Relaxed structures: Ca2ScBiO6

In Ca2ScBiO6, one Bi atom in 4 was replaced by As, Sn or Sb. All runs used one cell of 40 atoms, in which the atoms and the lattice relaxed.

Ca2ScBiO6 (P21/c), relaxed in r2SCAN:
{"group": "P2_1/c", "cell": {"a": 5.57, "b": 5.769, "c": 9.739, "beta": 124.75}, "sites": [["Bi", "2a", 0, 0, 0], ["Ca", "4e", 0.2655, 0.0553, 0.7502], ["O", "4e", 0.1395, 0.0437, 0.2495], ["O", "4e", 0.2542, 0.7001, 0.0583], ["O", "4e", 0.3605, 0.2, 0.0573], ["Sc", "2d", 0.5, 0, 0.5]]}

Ca2ScBiO6 (P21/c), relaxed in r2SCAN+D3(BJ):
{"group": "P2_1/c", "cell": {"a": 5.548, "b": 5.752, "c": 9.701, "beta": 124.75}, "sites": [["Bi", "2a", 0, 0, 0], ["Ca", "4e", 0.2657, 0.056, 0.7502], ["O", "4e", 0.139, 0.0438, 0.2496], ["O", "4e", 0.2538, 0.6996, 0.0584], ["O", "4e", 0.3615, 0.1996, 0.0576], ["Sc", "2d", 0.5, 0, 0.5]]}

As substituting for Bi in Ca2ScBiO6 (P21/c), 1 in 4, relaxed in r2SCAN:
{"group": "P-1", "cell": {"a": 7.931, "b": 7.941, "c": 9.658, "alpha": 113.31, "beta": 113.65, "gamma": 91.69}, "sites": [["As", "1f", 0.5, 0, 0.5], ["Bi", "1g", 0, 0.5, 0.5], ["Bi", "2i", 0.2494, 0.2496, 0.0019], ["Ca", "2i", 0.1537, 0.0848, 0.2539], ["Ca", "2i", 0.1745, 0.6233, 0.2618], ["Ca", "2i", 0.3526, 0.9019, 0.7464], ["Ca", "2i", 0.3544, 0.3904, 0.7373], ["O", "2i", 0.02, 0.2209, 0.4403], ["O", "2i", 0.0302, 0.7306, 0.0641], ["O", "2i", 0.0888, 0.5388, 0.7488], ["O", "2i", 0.1697, 0.9721, 0.954], ["O", "2i", 0.1936, 0.1563, 0.7497], ["O", "2i", 0.2487, 0.9391, 0.4615], ["O", "2i", 0.2846, 0.5766, 0.5638], ["O", "2i", 0.299, 0.3452, 0.2529], ["O", "2i", 0.3342, 0.5306, 0.0632], ["O", "2i", 0.4138, 0.935, 0.2723], ["O", "2i", 0.4757, 0.7843, 0.9498], ["O", "2i", 0.4794, 0.2502, 0.5404], ["Sc", "1b", 0, 0, 0.5], ["Sc", "1h", 0.5, 0.5, 0.5], ["Sc", "2i", 0.2471, 0.7434, 0.9966]]}

As substituting for Bi in Ca2ScBiO6 (P21/c), 1 in 4, relaxed in PBEsol:
{"group": "P-1", "cell": {"a": 7.909, "b": 7.92, "c": 9.632, "alpha": 113.29, "beta": 113.64, "gamma": 91.73}, "sites": [["As", "1f", 0.5, 0, 0.5], ["Bi", "1g", 0, 0.5, 0.5], ["Bi", "2i", 0.2495, 0.2498, 0.0021], ["Ca", "2i", 0.1537, 0.0842, 0.2536], ["Ca", "2i", 0.1752, 0.6237, 0.2621], ["Ca", "2i", 0.3522, 0.9025, 0.7468], ["Ca", "2i", 0.354, 0.3902, 0.7364], ["O", "2i", 0.0203, 0.2194, 0.4391], ["O", "2i", 0.0321, 0.7314, 0.0659], ["O", "2i", 0.0892, 0.5366, 0.7498], ["O", "2i", 0.1683, 0.9704, 0.9529], ["O", "2i", 0.1953, 0.1561, 0.7489], ["O", "2i", 0.247, 0.9382, 0.4607], ["O", "2i", 0.2866, 0.5781, 0.5659], ["O", "2i", 0.297, 0.3454, 0.2539], ["O", "2i", 0.3356, 0.5329, 0.0657], ["O", "2i", 0.4136, 0.9358, 0.2712], ["O", "2i", 0.4743, 0.7853, 0.9492], ["O", "2i", 0.4795, 0.2519, 0.5412], ["Sc", "1b", 0, 0, 0.5], ["Sc", "1h", 0.5, 0.5, 0.5], ["Sc", "2i", 0.247, 0.7432, 0.9963]]}

As substituting for Bi in Ca2ScBiO6 (P21/c), 1 in 4, relaxed in r2SCAN+D3(BJ):
{"group": "P-1", "cell": {"a": 7.903, "b": 7.914, "c": 9.62, "alpha": 113.32, "beta": 113.62, "gamma": 91.73}, "sites": [["As", "1f", 0.5, 0, 0.5], ["Bi", "1g", 0, 0.5, 0.5], ["Bi", "2i", 0.2494, 0.2496, 0.0019], ["Ca", "2i", 0.1537, 0.0844, 0.2538], ["Ca", "2i", 0.1746, 0.623, 0.2618], ["Ca", "2i", 0.3521, 0.9022, 0.7465], ["Ca", "2i", 0.3542, 0.391, 0.7374], ["O", "2i", 0.0202, 0.2207, 0.4399], ["O", "2i", 0.0302, 0.7299, 0.0641], ["O", "2i", 0.0887, 0.5383, 0.7489], ["O", "2i", 0.1691, 0.9717, 0.9536], ["O", "2i", 0.1938, 0.1566, 0.7497], ["O", "2i", 0.2485, 0.9387, 0.4615], ["O", "2i", 0.2849, 0.5773, 0.5642], ["O", "2i", 0.2983, 0.345, 0.253], ["O", "2i", 0.3349, 0.5308, 0.0634], ["O", "2i", 0.4138, 0.9347, 0.2719], ["O", "2i", 0.4755, 0.7846, 0.9494], ["O", "2i", 0.479, 0.2503, 0.5403], ["Sc", "1b", 0, 0, 0.5], ["Sc", "1h", 0.5, 0.5, 0.5], ["Sc", "2i", 0.2473, 0.7435, 0.9968]]}

Sn substituting for Bi in Ca2ScBiO6 (P21/c), 1 in 4, spin-polarized, relaxed in r2SCAN:
{"group": "P-1", "cell": {"a": 8.003, "b": 8.006, "c": 9.704, "alpha": 113.33, "beta": 113.22, "gamma": 91.96}, "sites": [["Bi", "1g", 0, 0.5, 0.5], ["Bi", "2i", 0.2488, 0.2496, 0.9982], ["Ca", "2i", 0.0948, 0.1452, 0.2548], ["Ca", "2i", 0.114, 0.6663, 0.2573], ["Ca", "2i", 0.3975, 0.8424, 0.7468], ["Ca", "2i", 0.4156, 0.3532, 0.7484], ["O", "2i", 0.0319, 0.8315, 0.0613], ["O", "2i", 0.043, 0.5909, 0.7487], ["O", "2i", 0.0801, 0.7806, 0.5581], ["O", "2i", 0.1597, 0.2034, 0.7494], ["O", "2i", 0.2269, 0.0188, 0.4459], ["O", "2i", 0.2299, 0.5279, 0.061], ["O", "2i", 0.2718, 0.9722, 0.9394], ["O", "2i", 0.2769, 0.4773, 0.5592], ["O", "2i", 0.3411, 0.2979, 0.2482], ["O", "2i", 0.4272, 0.7248, 0.4492], ["O", "2i", 0.4432, 0.9074, 0.2514], ["O", "2i", 0.4701, 0.6707, 0.9441], ["Sc", "1b", 0, 0, 0.5], ["Sc", "1h", 0.5, 0.5, 0.5], ["Sc", "2i", 0.2478, 0.7488, 0.9976], ["Sn", "1f", 0.5, 0, 0.5]]}

Sn substituting for Bi in Ca2ScBiO6 (P21/c), 1 in 4, spin-polarized, relaxed in PBEsol:
{"group": "P-1", "cell": {"a": 7.982, "b": 7.987, "c": 9.668, "alpha": 113.29, "beta": 113.24, "gamma": 92.0}, "sites": [["Bi", "1g", 0, 0.5, 0.5], ["Bi", "2i", 0.2494, 0.2502, 0.9988], ["Ca", "2i", 0.0943, 0.1446, 0.2552], ["Ca", "2i", 0.1142, 0.6678, 0.2577], ["Ca", "2i", 0.3976, 0.8427, 0.7467], ["Ca", "2i", 0.4153, 0.3517, 0.7473], ["O", "2i", 0.0335, 0.832, 0.0629], ["O", "2i", 0.0411, 0.591, 0.7497], ["O", "2i", 0.0814, 0.7823, 0.5596], ["O", "2i", 0.1596, 0.2055, 0.7488], ["O", "2i", 0.225, 0.0189, 0.4449], ["O", "2i", 0.2312, 0.5302, 0.0634], ["O", "2i", 0.2716, 0.9708, 0.9382], ["O", "2i", 0.2784, 0.4773, 0.5601], ["O", "2i", 0.3413, 0.2957, 0.2497], ["O", "2i", 0.4262, 0.723, 0.4478], ["O", "2i", 0.445, 0.907, 0.2502], ["O", "2i", 0.4674, 0.6688, 0.9407], ["Sc", "1b", 0, 0, 0.5], ["Sc", "1h", 0.5, 0.5, 0.5], ["Sc", "2i", 0.2489, 0.7496, 0.9985], ["Sn", "1f", 0.5, 0, 0.5]]}

Sn substituting for Bi in Ca2ScBiO6 (P21/c), 1 in 4, spin-polarized, relaxed in r2SCAN+D3(BJ):
{"group": "P-1", "cell": {"a": 7.975, "b": 7.978, "c": 9.667, "alpha": 113.32, "beta": 113.19, "gamma": 92.01}, "sites": [["Bi", "1g", 0, 0.5, 0.5], ["Bi", "2i", 0.2487, 0.2496, 0.998], ["Ca", "2i", 0.0946, 0.1455, 0.2549], ["Ca", "2i", 0.1138, 0.6666, 0.2572], ["Ca", "2i", 0.3977, 0.8419, 0.7468], ["Ca", "2i", 0.4161, 0.3531, 0.7485], ["O", "2i", 0.0322, 0.8323, 0.0615], ["O", "2i", 0.0424, 0.5906, 0.7487], ["O", "2i", 0.0809, 0.781, 0.5585], ["O", "2i", 0.1598, 0.2038, 0.7491], ["O", "2i", 0.2268, 0.0194, 0.4457], ["O", "2i", 0.229, 0.5279, 0.0609], ["O", "2i", 0.2722, 0.9721, 0.9392], ["O", "2i", 0.277, 0.4768, 0.5596], ["O", "2i", 0.3409, 0.2978, 0.2483], ["O", "2i", 0.4265, 0.7246, 0.449], ["O", "2i", 0.4433, 0.9077, 0.2512], ["O", "2i", 0.4699, 0.67, 0.9441], ["Sc", "1b", 0, 0, 0.5], ["Sc", "1h", 0.5, 0.5, 0.5], ["Sc", "2i", 0.2476, 0.7487, 0.9974], ["Sn", "1f", 0.5, 0, 0.5]]}

Sb substituting for Bi in Ca2ScBiO6 (P21/c), 1 in 4, relaxed in r2SCAN:
{"group": "P-1", "cell": {"a": 7.982, "b": 7.984, "c": 9.701, "alpha": 113.44, "beta": 113.32, "gamma": 91.9}, "sites": [["Bi", "1g", 0, 0.5, 0.5], ["Bi", "2i", 0.2498, 0.2505, 0.9993], ["Ca", "2i", 0.0961, 0.1451, 0.2548], ["Ca", "2i", 0.1123, 0.6653, 0.2552], ["Ca", "2i", 0.3982, 0.8443, 0.7488], ["Ca", "2i", 0.4122, 0.3524, 0.7493], ["O", "2i", 0.0307, 0.832, 0.06], ["O", "2i", 0.0447, 0.5907, 0.7494], ["O", "2i", 0.0789, 0.782, 0.5599], ["O", "2i", 0.1569, 0.2015, 0.7491], ["O", "2i", 0.2289, 0.5286, 0.0611], ["O", "2i", 0.2345, 0.0211, 0.449], ["O", "2i", 0.2772, 0.9742, 0.9447], ["O", "2i", 0.278, 0.4783, 0.559], ["O", "2i", 0.3417, 0.3015, 0.2498], ["O", "2i", 0.4287, 0.733, 0.4521], ["O", "2i", 0.4444, 0.9105, 0.2593], ["O", "2i", 0.4707, 0.6697, 0.9468], ["Sb", "1f", 0.5, 0, 0.5], ["Sc", "1b", 0, 0, 0.5], ["Sc", "1h", 0.5, 0.5, 0.5], ["Sc", "2i", 0.2485, 0.75, 0]]}

Sb substituting for Bi in Ca2ScBiO6 (P21/c), 1 in 4, relaxed in PBEsol:
{"group": "P-1", "cell": {"a": 7.961, "b": 7.962, "c": 9.674, "alpha": 113.42, "beta": 113.3, "gamma": 91.94}, "sites": [["Bi", "1g", 0, 0.5, 0.5], ["Bi", "2i", 0.2498, 0.2505, 0.9993], ["Ca", "2i", 0.0956, 0.1452, 0.2551], ["Ca", "2i", 0.1124, 0.6659, 0.2553], ["Ca", "2i", 0.3984, 0.8438, 0.749], ["Ca", "2i", 0.4127, 0.3523, 0.7492], ["O", "2i", 0.0328, 0.8332, 0.0619], ["O", "2i", 0.0428, 0.591, 0.7504], ["O", "2i", 0.0802, 0.7839, 0.5617], ["O", "2i", 0.1567, 0.2034, 0.7481], ["O", "2i", 0.2295, 0.5304, 0.0626], ["O", "2i", 0.2328, 0.0211, 0.4479], ["O", "2i", 0.2773, 0.9727, 0.9436], ["O", "2i", 0.2796, 0.4784, 0.5602], ["O", "2i", 0.3418, 0.2997, 0.2507], ["O", "2i", 0.4275, 0.731, 0.4507], ["O", "2i", 0.4458, 0.9103, 0.2582], ["O", "2i", 0.4688, 0.6684, 0.9452], ["Sb", "1f", 0.5, 0, 0.5], ["Sc", "1b", 0, 0, 0.5], ["Sc", "1h", 0.5, 0.5, 0.5], ["Sc", "2i", 0.2485, 0.7499, 0.9998]]}

Sb substituting for Bi in Ca2ScBiO6 (P21/c), 1 in 4, relaxed in r2SCAN+D3(BJ):
{"group": "P-1", "cell": {"a": 7.955, "b": 7.956, "c": 9.663, "alpha": 113.42, "beta": 113.31, "gamma": 91.95}, "sites": [["Bi", "1g", 0, 0.5, 0.5], ["Bi", "2i", 0.2498, 0.2505, 0.9993], ["Ca", "2i", 0.0955, 0.1453, 0.2548], ["Ca", "2i", 0.1119, 0.6656, 0.2552], ["Ca", "2i", 0.3985, 0.8439, 0.7489], ["Ca", "2i", 0.4126, 0.3522, 0.7492], ["O", "2i", 0.031, 0.8327, 0.0602], ["O", "2i", 0.0444, 0.5905, 0.7495], ["O", "2i", 0.0796, 0.7823, 0.5602], ["O", "2i", 0.1572, 0.202, 0.749], ["O", "2i", 0.2283, 0.5286, 0.0611], ["O", "2i", 0.2344, 0.0217, 0.4489], ["O", "2i", 0.2776, 0.9741, 0.9444], ["O", "2i", 0.2781, 0.4779, 0.5592], ["O", "2i", 0.3414, 0.3013, 0.2499], ["O", "2i", 0.4281, 0.7327, 0.4518], ["O", "2i", 0.4445, 0.9107, 0.2591], ["O", "2i", 0.4704, 0.6691, 0.9465], ["Sb", "1f", 0.5, 0, 0.5], ["Sc", "1b", 0, 0, 0.5], ["Sc", "1h", 0.5, 0.5, 0.5], ["Sc", "2i", 0.2486, 0.75, 0]]}
